Monoclinic CdZn3Hg2S5Se from first principles

This crystal was modelled from MgZn5S5Se (Cm; itself made from ZnS by substitution) by replacing 40% of the Zn by Hg in an ordered pattern, then replacing Mg by Cd.

Method
Our DFT code relaxed the cell in HSE06, with our DFT code's soft PAW datasets, plane waves to 420 eV, Gaussian smearing of 0.02 eV, and energies, forces and stresses corrected to twice the k-points along each axis by r2SCAN's change. A copy was also relaxed with r2SCAN (our DFT code) and the machine-learned potential PET-MAD-S 1.6.

Computing times, on virtual CPUs of a shared Intel Xeon server
Method | k-points | One run
HSE06 (our DFT code) | 4×2×4 | 3.2 min on 2 CPUs
r2SCAN (our DFT code) | 6×3×6 | 3.3 min on 1 CPU
r2SCAN-L (VASP) | 6×3×6 | not given
r2SCAN+rVV10 (our DFT code) | 6×3×6 | 2.4 min on 1 CPU
PET-MAD-S 1.6 | n/a | under 1 s on 1 CPU
One run is the wall time to compute the 12-atom cell from scratch, at fixed geometry with those k-points, plus any analysis of its bands, orbitals and charges, which differs between methods. Semilocal runs correct the energies, forces and stresses of HSE06 (our DFT code) for a coarse k-mesh, and a single run's time leaves them out.

Spin-orbit coupling is left out of the properties listed below, though the crystal holds Hg. The formation energy's elemental references include the S8 molecule. The HSE06 k-mesh is coarse, which can put its gap about 0.05 eV off.

Structure
The crystal is monoclinic, Cm (No. 8), with a = 17.722 Å, b = 4.011 Å, c = 8.048 Å, β = 103.2°. Its sites are Cd 2a (0.3249, 0, 0.179); S 2a (0.7341, 0, 0.122), 2a (0.7404, 0, 0.615), 2a (0.0912, 0, 0.778), 2a (0.0887, 0, 0.312), 2a (0.4286, 0, 0.461); Hg 2a (0.0130, 0, 0.004), 2a (0.3314, 0, 0.651); Zn 2a (0.0047, 0, 0.502), 2a (0.6617, 0, 0.337), 2a (0.6663, 0, 0.827); Se 2a (0.4149, 0, 0.963).

Properties
Band gap (eV): HSE06 gives 1.40, r2SCAN gives 0.84
Formation energy (eV/atom): HSE06 gives −0.676, r2SCAN gives −0.677, PET-MAD-S 1.6 gives −0.692
Volume per atom (Å³): HSE06 gives 23.20, r2SCAN gives 22.96, PET-MAD-S 1.6 gives 23.01
Bulk modulus (GPa): PET-MAD-S 1.6 gives 63

In HSE06 the gap is direct. PBEsol in our DFT code disagrees on the band gap, giving 0.40 eV.

Stability
At 0 K, HSE06 finds no imaginary vibration at the zone centre.